Computed properties of RhNi6Cu5 (Immm)

RhNi6Cu5 was built from CoPt6Cu5 (Immm) by replacing Pt by Ni, then replacing Co by Rh.

How was it computed?
Structure relaxed by PBEsol in our DFT code. Also run on that structure: TM (VASP). Relaxed separately: the machine-learned potential SevenNet-l3i5 and r2SCAN (our DFT code).

Computing times, on virtual CPUs of a shared AMD EPYC server
Method | k-points | One run
PBEsol (our DFT code) | 9×9×9 | 2.7 min on 4 CPUs
r2SCAN (our DFT code) | 9×9×9 | 2.5 min on 4 CPUs
TM (VASP) | 9×9×9 | not given
SevenNet-l3i5 | n/a | 1.1 s on 1 CPU
One run is the wall time to compute the 12-atom cell from scratch, at fixed geometry with those k-points, plus any analysis of its bands, orbitals and charges, which differs between methods.

TM is Tao and Mo's meta-GGA, which comes from an expansion of the density matrix. The density of states is a broadened average over interpolated bands, and can be 20% or more from the value at the Fermi level itself. The spins were started parallel, and another order may lie lower.

Where are the atoms?
data_RhNi6Cu5
_symmetry_space_group_name_H-M 'Immm'
_symmetry_Int_Tables_number 71
_cell_length_a 3.512
_cell_length_b 7.102
_cell_length_c 10.61
_cell_angle_alpha 90
_cell_angle_beta 90
_cell_angle_gamma 90
loop_
_atom_site_label
_atom_site_fract_x
_atom_site_fract_y
_atom_site_fract_z
Rh1 0 0 0
Cu1 0 0.5 0
Cu2 0 0 0.335
Cu3 0.5 0 0.1713
Ni1 0 0.2495 0.5
Ni2 0 0.2501 0.1674

What does the calculation predict?
Property | Method and value
Formation energy (eV/atom) | PBEsol gives 0.048, SevenNet-l3i5 gives 0.033
Spin moment per atom (μB) | PBEsol gives 0.18, r2SCAN gives 0.30, TM gives 0.23
Volume per atom (Å³) | PBEsol gives 11.02, SevenNet-l3i5 gives 11.47
Bulk modulus (GPa) | SevenNet-l3i5 gives 173
Density of states within 0.4 eV of E_F (states/eV per atom) | PBEsol gives 1.34, r2SCAN gives 1.00, TM gives 1.18

It has no band gap in PBEsol, and the states at the Fermi level are mainly Ni d.

What is known of its stability?
At 0 K, SevenNet-l3i5 finds no imaginary vibration in a supercell of 24 atoms. In PBEsol it is unstable against its elements.